Relaxed structures: HfSi2

Films of HfSi2 with (110) faces were cut to different thicknesses. Each has the bulk's composition, and bare surfaces. The in-plane lattice was held at the bulk's, and all atoms relaxed.

The (110) surface of HfSi2 (Cmcm), 3.6 Å film, relaxed in PBE:
6
Lattice="3.6628 0 0 0 7.5201 0 0 0 15.8167" pbc="T T F"
Hf 0.916 6.07 6.789
Si 2.747 4.045 7.104
Si 0.916 1.112 7.511
Si 2.747 7.31 8.306
Si 0.916 4.377 8.712
Hf 2.747 2.351 9.028

The (110) surface of HfSi2 (Cmcm), 7.1 Å film, relaxed in PBE:
12
Lattice="3.6628 0 0 0 7.5201 0 0 0 19.3864" pbc="T T F"
Hf 0.916 6.037 6.727
Si 2.747 4.05 7.121
Si 0.916 1.219 7.488
Si 2.747 7.318 8.1
Si 0.916 4.427 8.777
Hf 2.747 2.348 9.291
Hf 0.916 6.975 10.096
Si 2.747 4.896 10.609
Si 0.916 2.005 11.286
Si 2.747 0.584 11.898
Si 0.916 5.273 12.266
Hf 2.747 3.286 12.659

The (110) surface of HfSi2 (Cmcm), 10.7 Å film, relaxed in PBE:
18
Lattice="3.6628 0 0 0 7.5201 0 0 0 22.9561" pbc="T T F"
Hf 0.916 6.03 6.749
Si 2.747 4.054 7.126
Si 0.916 1.28 7.474
Si 2.747 7.37 8.057
Si 0.916 4.43 8.8
Hf 2.747 2.369 9.314
Hf 0.916 6.957 10.067
Si 2.747 4.899 10.632
Si 0.916 2.118 11.278
Si 2.747 0.587 11.678
Si 0.916 5.325 12.324
Hf 2.747 3.267 12.889
Hf 0.916 0.335 13.642
Si 2.747 5.795 14.156
Si 0.916 2.854 14.899
Si 2.747 1.424 15.482
Si 0.916 6.171 15.83
Hf 2.747 4.195 16.207

The (110) surface of HfSi2 (Cmcm), 14.3 Å film, relaxed in PBE:
24
Lattice="3.6628 0 0 0 7.5201 0 0 0 26.5257" pbc="T T F"
Hf 0.916 6.048 6.751
Si 2.747 4.075 7.122
Si 0.916 1.287 7.46
Si 2.747 7.385 8.069
Si 0.916 4.442 8.799
Hf 2.747 2.383 9.307
Hf 0.916 6.957 10.073
Si 2.747 4.904 10.622
Si 0.916 2.13 11.268
Si 2.747 0.6 11.664
Si 0.916 5.339 12.346
Hf 2.747 3.285 12.893
Hf 0.916 0.32 13.632
Si 2.747 5.787 14.179
Si 0.916 3.005 14.862
Si 2.747 1.476 15.258
Si 0.916 6.221 15.904
Hf 2.747 4.169 16.453
Hf 0.916 1.222 17.219
Si 2.747 6.684 17.726
Si 0.916 3.741 18.457
Si 2.747 2.319 19.066
Si 0.916 7.051 19.404
Hf 2.747 5.078 19.775
